Relaxed structures: WO3

Shear strain was applied to WO3 between [001] and [110]. The strain is the decrease of the right angle between them, in hundredths of a radian. Only the atoms relaxed in the strained cells.

WO3 (P4/nmm), +1.5% shear strain between [001] and [110], relaxed in PBE (VASP) (doubtful):
{"group": "C2/m", "cell": {"a": 7.589, "b": 7.589, "c": 3.984, "beta": 90.86}, "sites": [["O", "2a", 0, 0, 0], ["O", "2b", 0, 0.5, 0], ["O", "4e", 0.25, 0.25, 0], ["O", "4i", 0.2488, 0, 0.4926], ["W", "4i", 0.2496, 0, 0.9367]]}

WO3 (P4/nmm), +3% shear strain between [001] and [110], relaxed in PBE (VASP) (doubtful):
{"group": "C2/m", "cell": {"a": 7.59, "b": 7.589, "c": 3.984, "beta": 91.72}, "sites": [["O", "2a", 0, 0, 0], ["O", "2b", 0, 0.5, 0], ["O", "4e", 0.25, 0.25, 0], ["O", "4i", 0.2476, 0, 0.4927], ["W", "4i", 0.2491, 0, 0.9366]]}

WO3 (P4/nmm), +4.5% shear strain between [001] and [110], relaxed in PBE (VASP) (doubtful):
{"group": "C2/m", "cell": {"a": 7.591, "b": 7.589, "c": 3.985, "beta": 92.58}, "sites": [["O", "2a", 0, 0, 0], ["O", "2b", 0, 0.5, 0], ["O", "4e", 0.25, 0.25, 0], ["O", "4i", 0.2464, 0, 0.4928], ["W", "4i", 0.2487, 0, 0.9367]]}
